Crystal record: HfMnSb (P4/nmm)

HfMnSb was modelled from TiMnSb (P4/nmm) by replacing Ti by Hf.

VASP relaxed the cell in r2SCAN, with PBE PAW potentials (Mn_pv, Sb, Hf_pv), a 500 eV cutoff, Gaussian smearing of 0.1 eV. That geometry also served for the hybrid HSE06 (VASP). A copy was also relaxed with PBEsol (VASP) and the machine-learned potential MACE-MPA-0.

Computing times, on virtual CPUs of a shared Intel Xeon server
Method | k-points | One run
r2SCAN (VASP) | 9×9×6 | not given
r2SCAN (GPAW) | 9×9×6 | 1.9 min on 6 CPUs
PBEsol (VASP) | 9×9×6 | not given
r2SCAN+rVV10 (VASP) | 9×9×6 | not given
HSE06 (VASP) | 8×8×6 | not given
MACE-MPA-0 | n/a | under 1 s on 1 CPU
PBEsol+DMFT (w2dynamics) | 10×10×6 | not given
One run is the wall time to compute the 6-atom cell from scratch, at fixed geometry with those k-points, plus any analysis of its bands, orbitals and charges, which differs between methods. HSE06 (VASP) takes its exact exchange from every second k-point along each axis. DMFT's k-points and times are for primitive cells, which can have fewer atoms, and one run covers its bands and all the iterations of its loop.

The properties listed below are for a state with no moment on Mn. The formation energy's elemental references include antiferromagnetic fcc Mn. HSE06 tends to make a metal's bands too wide and its moments too large, so a GGA is often nearer to measurement. The density of states is a broadened average over interpolated bands, and can be 20% or more from the value at the Fermi level itself.

{"space_group": "P4/nmm (No. 129, origin choice 1)", "abc_angstrom": [4.234, 4.234, 6.236], "angles": [90, 90, 90], "sites": [["Hf", "2c", 0.5, 0, 0.2602], ["Mn", "2a", 0, 0, 0], ["Sb", "2c", 0, 0.5, 0.2516]]}

At 0 K, MACE-MPA-0 finds no imaginary vibration in a supercell of 48 atoms.

Property | r2SCAN | HSE06 | PBEsol | MACE-MPA-0
Formation energy (eV/atom) | −0.199 | n/a | −0.342 | −0.317
Volume per atom (Å³) | 18.63 | n/a | 18.14 | 18.98
Bulk modulus (GPa) | n/a | n/a | n/a | 86
Density of states at E_F (states/eV per atom) | 0.45 | 0.22 | 0.63 | n/a

It has no band gap in r2SCAN, and the states at the Fermi level are mainly Mn d. It has none in HSE06 either. Dynamical mean-field theory (PBEsol+DMFT in w2dynamics; U = 6 eV and J = 0.76 eV on Mn d; a static U of 2 eV on Sb p) describes the paramagnet at 600 K. Such results depend on U and J, and some true Mott insulators stay metals. The paramagnet is a Fermi liquid. It has a mass enhancement of 1.4 and no large unscreened d moment.